Crystal record: NbWV2Ge2 (P4mm)

NbWV2Ge2 was built from TaVGe (P4/nmm) by replacing 50% of the Ta by W in an ordered pattern, then replacing Ta by Nb.

Method
Structure relaxed by r2SCAN in our DFT code. Also run on that structure: RPA@r2SCAN (VASP). Relaxed separately: the hybrid HSE06 (our DFT code).

Computing times, on virtual CPUs of a shared AMD EPYC server
Method | k-points | One run
r2SCAN (our DFT code) | 10×10×5 | 64 s on 1 CPU
r2SCAN (VASP) | 10×10×5 | not given
SCAN (VASP) | 10×10×5 | not given
OFR2 (VASP) | 10×10×5 | not given
HSE06 (our DFT code) | 8×8×4 | 2.2 min on 2 CPUs
RPA@r2SCAN (VASP) | n/a | not given
PBEsol+DMFT (w2dynamics) | 14×14×8 | not given
One run is the wall time to compute the 6-atom cell from scratch, at fixed geometry with those k-points, plus any analysis of its bands, orbitals and charges, which differs between methods. The RPA's time for a cell covers about twenty starts of its program, on the primitive cell and several k-meshes, which count as one run. DMFT's k-points and times are for primitive cells, which can have fewer atoms, and one run covers its bands and all the iterations of its loop.

A machine-learned potential finds that this structure, once disturbed, distorts and gains at least 20 meV per atom. The RPA's numerical error is about 5 meV per atom in a crystal with a clear gap and 15 in one without, or at times three times that, so it doesn't resolve smaller differences. HSE06 tends to make a metal's bands too wide and its moments too large, so a GGA is often nearer to measurement. The density of states is a broadened average over interpolated bands, and can be 20% or more from the value at the Fermi level itself.

Structure
data_NbWV2Ge2
_symmetry_space_group_name_H-M 'P4mm'
_symmetry_Int_Tables_number 99
_cell_length_a 3.574
_cell_length_b 3.574
_cell_length_c 6.988
_cell_angle_alpha 90
_cell_angle_beta 90
_cell_angle_gamma 90
loop_
_atom_site_label
_atom_site_fract_x
_atom_site_fract_y
_atom_site_fract_z
V1 0 0.5 0.0015
Ge1 0.5 0.5 0.7386
Ge2 0 0 0.2607
W1 0.5 0.5 0.3582
Nb1 0 0 0.6396

Stability
At 0 K, r2SCAN finds no imaginary vibration at the zone centre, though PBEsol in our DFT code finds it unstable against strain.

Properties
Property | Method and value
Formation energy (eV/atom) | r2SCAN gives −0.244, HSE06 gives −0.319, RPA@r2SCAN gives −0.248
Volume per atom (Å³) | r2SCAN gives 14.87, HSE06 gives 14.72
Density of states at E_F (states/eV per atom) | r2SCAN gives 0.67, HSE06 gives 0.52
Highest phonon at Γ (cm⁻¹) | r2SCAN gives 330, HSE06 gives 350

It has no band gap in r2SCAN, and the states at the Fermi level are mainly V d, Nb d and W d. It has none in HSE06 either. Local-orbital optB88-vdW in the program CP2K disagrees on the formation energy, giving −0.089 eV/atom. Dynamical mean-field theory (PBEsol+DMFT in w2dynamics; U = 3 eV and J = 0.48 eV on Nb d; U = 4.9 eV and J = 0.64 eV on V d) describes the paramagnet at 600 K. Such results depend on U and J. The paramagnet is a Fermi liquid. It has a mass enhancement of 1.2 and no large unscreened d moment.